Orthorhombic IrPtCuAl3 from first principles

IrPtCuAl3 was built from RuPtCuAl3 (Pmmm; itself made from Al2Cu by substitution) by replacing Ru by Ir.

How was it computed?
VASP relaxed the cell in PBEsol, with PBE PAW potentials (Al, Cu, Ir, Pt), a 500 eV cutoff, Gaussian smearing of 0.1 eV. A copy was also relaxed with the machine-learned potential PET-OMAD-S.

Computing times, on virtual CPUs of a shared server
Method | k-points | One run
PBEsol (VASP) | 14×10×5 | 4.7 min on 1 CPU
PET-OMAD-S | n/a | under 1 s on 1 CPU
One run is the wall time to compute the 6-atom cell from scratch, at fixed geometry with those k-points, plus any analysis of its bands, orbitals and charges, which differs between methods.

A machine-learned potential finds that this structure, once disturbed, distorts and gains at least 214 meV per atom. The density of states is a broadened average over interpolated bands, and can be 20% or more from the value at the Fermi level itself.

What does the calculation predict?
Property | PBEsol | PET-OMAD-S
Formation energy (eV/atom) | −0.414 | −0.431
Volume per atom (Å³) | 16.06 | 16.03
Density of states at E_F (states/eV per atom) | 0.34 | n/a

It has no band gap in PBEsol.

What is known of its stability?
At 0 K, PET-OMAD-S finds it unstable, with imaginary vibration at the zone centre (down to 63i cm⁻¹).

Where are the atoms?
The crystal is orthorhombic (Pmmm). Its primitive cell in POSCAR format:
IrPtCuAl3
1.0
2.8185 0 0
0 4.175 0
0 0 8.1867
Al Cu Ir Pt
3 1 1 1
Direct
0.5 0 0.239
0.5 0.5 0.5
0.5 0 0.761
0 0 0
0 0 0.5
0.5 0.5 0